Relaxed structures: Y2O3

In Y2O3, a fraction x of the Y atoms was replaced by In. Every composition used one cell of 15 atoms with 6 of these sites, and the atoms and the lattice relaxed.

Y2O3 (C2/m), relaxed in r2SCAN (VASP):
{"group": "C2/m", "cell": {"a": 13.951, "b": 3.49, "c": 8.614, "beta": 100.2}, "sites": [["O", "2a", 0, 0, 0], ["O", "4i", 0.0291, 0, 0.6569], ["O", "4i", 0.1276, 0.5, 0.2824], ["O", "4i", 0.1746, 0.5, 0.9697], ["O", "4i", 0.2067, 0.5, 0.6234], ["Y", "4i", 0.0329, 0.5, 0.8134], ["Y", "4i", 0.1353, 0, 0.4875], ["Y", "4i", 0.1905, 0, 0.137]]}

Y4In2O9 (Cm), unstable to distortion according to a learned potential, relaxed in PBEsol (VASP):
{"group": "Cm", "cell": {"a": 13.889, "b": 3.402, "c": 8.468, "beta": 100.1}, "sites": [["In", "2a", 0.2037, 0, 0.1511], ["In", "2a", 0.3736, 0.5, 0.5032], ["O", "2a", 0.0183, 0, 0.6415], ["O", "2a", 0.1353, 0.5, 0.2944], ["O", "2a", 0.1731, 0.5, 0.9918], ["O", "2a", 0.1797, 0.5, 0.6568], ["O", "2a", 0.2939, 0, 0.3907], ["O", "2a", 0.3279, 0, 0.0332], ["O", "2a", 0.3676, 0, 0.7097], ["O", "2a", 0.4732, 0.5, 0.3304], ["O", "2a", 0.4915, 0.5, 0.9787], ["Y", "2a", 0.0404, 0.5, 0.8032], ["Y", "2a", 0.1349, 0, 0.4897], ["Y", "2a", 0.3103, 0.5, 0.8583], ["Y", "2a", 0.4766, 0, 0.1674]]}

Y2In4O9 (Cm), relaxed in PBEsol (VASP):
{"group": "Cm", "cell": {"a": 13.825, "b": 3.363, "c": 8.402, "beta": 102.21}, "sites": [["In", "2a", 0.0296, 0.5, 0.8215], ["In", "2a", 0.1301, 0, 0.4909], ["In", "2a", 0.3071, 0.5, 0.8603], ["In", "2a", 0.47, 0, 0.181], ["O", "2a", 0.0066, 0, 0.0049], ["O", "2a", 0.0302, 0, 0.6614], ["O", "2a", 0.1255, 0.5, 0.2834], ["O", "2a", 0.1736, 0.5, 0.9593], ["O", "2a", 0.2102, 0.5, 0.6146], ["O", "2a", 0.2933, 0, 0.373], ["O", "2a", 0.3288, 0, 0.0318], ["O", "2a", 0.3724, 0, 0.7264], ["O", "2a", 0.4712, 0.5, 0.3407], ["Y", "2a", 0.1878, 0, 0.1382], ["Y", "2a", 0.3636, 0.5, 0.5127]]}

YIn5O9 (Cm), unstable to distortion according to a learned potential, relaxed in PBEsol (VASP):
{"group": "Cm", "cell": {"a": 13.61, "b": 3.356, "c": 8.399, "beta": 101.95}, "sites": [["In", "2a", 0.0306, 0.5, 0.817], ["In", "2a", 0.1352, 0, 0.4883], ["In", "2a", 0.191, 0, 0.141], ["In", "2a", 0.367, 0.5, 0.5102], ["In", "2a", 0.4714, 0, 0.1813], ["O", "2a", 0.0292, 0, 0.6581], ["O", "2a", 0.1283, 0.5, 0.2727], ["O", "2a", 0.1717, 0.5, 0.9678], ["O", "2a", 0.2065, 0.5, 0.6181], ["O", "2a", 0.2892, 0, 0.3847], ["O", "2a", 0.327, 0, 0.0426], ["O", "2a", 0.3728, 0, 0.7182], ["O", "2a", 0.4735, 0.5, 0.3425], ["O", "2a", 0.4944, 0.5, 0.9948], ["Y", "2a", 0.312, 0.5, 0.8625]]}

In2O3 (C2/m), relaxed in r2SCAN (VASP):
{"group": "C2/m", "cell": {"a": 13.702, "b": 3.31, "c": 8.315, "beta": 101.49}, "sites": [["In", "4i", 0.0301, 0.5, 0.8199], ["In", "4i", 0.1346, 0, 0.4886], ["In", "4i", 0.192, 0, 0.1398], ["O", "2a", 0, 0, 0], ["O", "4i", 0.0299, 0, 0.6579], ["O", "4i", 0.1265, 0.5, 0.2784], ["O", "4i", 0.1725, 0.5, 0.9666], ["O", "4i", 0.2103, 0.5, 0.6202]]}
